Relaxed structures: Pt2CuAl

The crystal structure of Pt2CuAl was changed from P4/mmm to I4/mmm, Fm-3m or Cmmm. The composition was held, and the atoms and the lattice relaxed within each structure's symmetry.

Pt2CuAl (I4/mmm), relaxed in optPBE-vdW (VASP):
{"group": "I4/mmm", "cell": {"a": 4.059, "c": 6.941}, "sites": [["Al", "2b", 0, 0, 0.5], ["Cu", "2a", 0, 0, 0], ["Pt", "4d", 0, 0.5, 0.25]]}

Pt2CuAl (I4/mmm), relaxed in LDA (GPAW):
{"group": "I4/mmm", "cell": {"a": 3.945, "c": 6.843}, "sites": [["Al", "2b", 0, 0, 0.5], ["Cu", "2a", 0, 0, 0], ["Pt", "4d", 0, 0.5, 0.25]]}

Pt2CuAl (Fm-3m), unstable to distortion according to a learned potential, relaxed in PBEsol (VASP):
{"group": "Fm-3m", "cell": {"a": 6.018}, "sites": [["Al", "4b", 0, 0, 0.5], ["Cu", "4a", 0, 0, 0], ["Pt", "8c", 0.25, 0.25, 0.25]]}

Pt2CuAl (Fm-3m), unstable to distortion according to a learned potential, relaxed in optPBE-vdW (VASP):
{"group": "Fm-3m", "cell": {"a": 6.118}, "sites": [["Al", "4b", 0, 0, 0.5], ["Cu", "4a", 0, 0, 0], ["Pt", "8c", 0.25, 0.25, 0.25]]}

Pt2CuAl (Fm-3m), unstable to distortion according to a learned potential, relaxed in LDA (GPAW):
{"group": "Fm-3m", "cell": {"a": 5.974}, "sites": [["Al", "4b", 0, 0, 0.5], ["Cu", "4a", 0, 0, 0], ["Pt", "8c", 0.25, 0.25, 0.25]]}

Pt2CuAl (Cmmm), relaxed in optPBE-vdW (VASP):
{"group": "Cmmm", "cell": {"a": 5.685, "b": 6.979, "c": 2.892}, "sites": [["Al", "2d", 0, 0, 0.5], ["Cu", "2c", 0, 0.5, 0.5], ["Pt", "4e", 0.25, 0.25, 0]]}
